Relaxed structures: W2MoO9

In W2MoO9, every Mo atom was replaced by S or Se. Each began in the structure of W2MoO9, and the atoms and the lattice relaxed within its symmetry.

W2SeO9 (P4/mmm), held on the lattice of W2MoO9, relaxed in PBE (VASP):
{"group": "P4/mmm", "cell": {"a": 3.83, "c": 11.488}, "sites": [["O", "1a", 0, 0, 0], ["O", "2e", 0, 0.5, 0.5], ["O", "2g", 0, 0, 0.3345], ["O", "4i", 0, 0.5, 0.1664], ["Se", "1b", 0, 0, 0.5], ["W", "2g", 0, 0, 0.1689]]}
